Ga2GeTe (R-3m)

Ga2GeTe was built from Sc2GeTe (R-3m) by replacing Sc by Ga.

Method
VASP relaxed the cell in r2SCAN, with PBE PAW potentials (Ga_d, Ge_d, Te), a 500 eV cutoff, Gaussian smearing of 0.1 eV. That geometry also served for RPA@r2SCAN (VASP). A copy was also relaxed with PBEsol (VASP) and the machine-learned potential PET-OMat-S.

Computing times, on virtual CPUs of a shared Intel Xeon server
Method | k-points | One run
r2SCAN (VASP) | 11×11×11 | not given
r2SCAN (GPAW) | 11×11×11 | 4.1 min on 8 CPUs
PBEsol (VASP) | 11×11×11 | not given
SCAN (GPAW) | 11×11×11 | 9.3 min on 2 CPUs
RPA@r2SCAN (VASP) | n/a | not given
PET-OMat-S | n/a | under 1 s on 1 CPU
One run is the wall time to compute the 4-atom cell from scratch, at fixed geometry with those k-points, plus any analysis of its bands, orbitals and charges, which differs between methods. The RPA's time for a cell covers about twenty starts of its program, on the primitive cell and several k-meshes, which count as one run.

The RPA's numerical error is about 5 meV per atom in a crystal with a clear gap and 15 in one without, or at times three times that, so it doesn't resolve smaller differences. The density of states is a broadened average over interpolated bands, and can be 20% or more from the value at the Fermi level itself.

Structure
The crystal is trigonal (R-3m). Its primitive cell in fractional coordinates:
a, b, c = 3.945, 3.945, 6.892 Å; α, β, γ = 106.63°, 106.63°, 60°
Ga 0.2608 0.2608 0.7823
Ga 0.7392 0.7392 0.2177
Ge 0 0 0
Te 0.5 0.5 0.5

Properties
Property | Method and value
Formation energy (eV/atom) | r2SCAN gives 0.045, PBEsol gives −0.011, RPA@r2SCAN gives 0.045, PET-OMat-S gives 0.001
Volume per atom (Å³) | r2SCAN gives 21.92, PBEsol gives 21.45, PET-OMat-S gives 22.55
Bulk modulus (GPa) | PET-OMat-S gives 55
Density of states within 0.4 eV of E_F (states/eV per atom) | r2SCAN gives 0.45, PBEsol gives 0.47

It has no band gap in r2SCAN, and the states at the Fermi level are mainly Ge p, Te p and Ga p.

Stability
At 0 K, PET-OMat-S finds no imaginary vibration in a supercell of 32 atoms. In r2SCAN it is unstable against its elements.